Trigonal Mg3Ru2In2 from first principles

Mg3Ru2In2 was derived from Mg3Ni2In2 (R-3m) by replacing Ni by Ru.

The DFT code relaxed the cell in r2SCAN, with the DFT code's soft PAW datasets, plane waves to 500 eV, Gaussian smearing of 0.1 eV. A copy was also relaxed with the hybrid HSE06, PBEsol and the machine-learned potential MACE-MPA-0.

Computing times, on virtual CPUs of a shared AMD EPYC server
Method | k-points | One run
r2SCAN | 9×9×9 | 66 s on 1 CPU
PBEsol | 9×9×9 | 46 s on 1 CPU
r2SCAN+rVV10 | 9×9×9 | 49 s on 1 CPU
HSE06 | 7×7×7 | 59 s on 6 CPUs
MACE-MPA-0 | n/a | under 1 s on 1 CPU
PBEsol+DMFT (w2dynamics) | 8×8×8 | not given
One run is the wall time to compute the 7-atom cell from scratch, at fixed geometry with those k-points, plus any analysis of its bands, orbitals and charges, which differs between methods. DMFT's k-points and times are for primitive cells, which can have fewer atoms, and one run covers its bands and all the iterations of its loop.

HSE06 tends to make a metal's bands too wide and its moments too large, so a GGA is often nearer to measurement. The density of states is a broadened average over interpolated bands, and can be 20% or more from the value at the Fermi level itself.

The crystal is trigonal, R-3m (No. 166, hexagonal axes), with a = 4.589 Å, c = 20.738 Å. Its sites are Mg 3a (0, 0, 0), 6c (0, 0, 0.1404); Ru 6c (0, 0, 0.2761); In 6c (0, 0, 0.4096).

At 0 K, PBEsol finds no imaginary vibration at the zone centre.

Property | Method and value
Formation energy (eV/atom) | r2SCAN gives −0.130, HSE06 gives −0.167, PBEsol gives −0.072, MACE-MPA-0 gives −0.091
Volume per atom (Å³) | r2SCAN gives 18.01, HSE06 gives 17.87, PBEsol gives 17.77, MACE-MPA-0 gives 18.42
Bulk modulus (GPa) | r2SCAN gives 90, HSE06 gives 93, PBEsol gives 90, MACE-MPA-0 gives 79
Density of states at E_F (states/eV per atom) | r2SCAN gives 0.35, HSE06 gives 0.28, PBEsol gives 0.36
Shear modulus (GPa) | r2SCAN gives 46, HSE06 gives 46, PBEsol gives 45, MACE-MPA-0 gives 41
Debye temperature from elasticity (K) | r2SCAN gives 333, HSE06 gives 334, PBEsol gives 329, MACE-MPA-0 gives 316
Highest phonon at Γ (cm⁻¹) | PBEsol gives 297, MACE-MPA-0 gives 273

It has no band gap in r2SCAN. It has none in HSE06 either. Dynamical mean-field theory (PBEsol+DMFT in w2dynamics; U = 4.7 eV and J = 0.62 eV on Ru d) describes the paramagnet at 600 K. Such results depend on U and J. The paramagnet is a Fermi liquid. It has a mass enhancement of 1.2 and no large unscreened d moment.